Computed properties of LiBPbO4 (I-4)

This crystal was modelled from LiBGeO4 (I-4) by replacing Ge by Pb.

How was it computed?
Structure relaxed by PBE in the program VASP. Also run on that structure: the hybrid HSE06@PBE (GPAW). Relaxed separately: the machine-learned potential SevenNet-l3i5+D3(BJ).

Computing times, on virtual CPUs of a shared server
Method | k-points | One run
PBE (VASP) | 8×8×8 | not given
r2SCAN (GPAW) | 8×8×8 | 5.5 min on 4 CPUs
HSE06@PBE (GPAW) | 4×4×4 | 3.9 min on 2 CPUs
SevenNet-l3i5+D3(BJ) | n/a | under 1 s on 1 CPU
One run is the wall time to compute the 7-atom cell from scratch, at fixed geometry with those k-points, plus any analysis of its bands, orbitals and charges, which differs between methods.

Spin-orbit coupling is left out of the properties listed below, though the crystal holds Pb.

Where are the atoms?
The crystal is tetragonal (I-4). Its primitive cell in JSON:
{"lattice_angstrom": [[3.4476, -3.5814, 0.0], [-3.4476, -3.5814, 0.0], [0.0, 3.5814, -3.4476]], "species": ["Li", "B", "O", "O", "O", "O", "Pb"], "fractional": [[0.5, 0.5, 0.0], [0.75, 0.25, 0.5], [0.0552, 0.5298, 0.8638], [0.666, 0.1914, 0.1362], [0.4702, 0.334, 0.5254], [0.8086, 0.9448, 0.4746], [0.0, 0.0, 0.0]]}

What does the calculation predict?
Property | Method and value
Band gap (eV) | PBE gives 1.29, HSE06@PBE gives 2.67
Formation energy (eV/atom) | PBE gives −1.686, SevenNet-l3i5+D3(BJ) gives −1.706
Volume per atom (Å³) | PBE gives 12.16, SevenNet-l3i5+D3(BJ) gives 11.82
Mean static permittivity | PBE gives 11.4
Bulk modulus (GPa) | PBE gives 72, SevenNet-l3i5+D3(BJ) gives 71
Harmonic-mean electron mass (m_e) | PBE gives 0.623

In PBE the gap is indirect; the valence edge is mainly O p; the conduction edge is mainly O p and Pb s.

What is known of its stability?
At 0 K, PBE finds no imaginary vibration at the zone centre.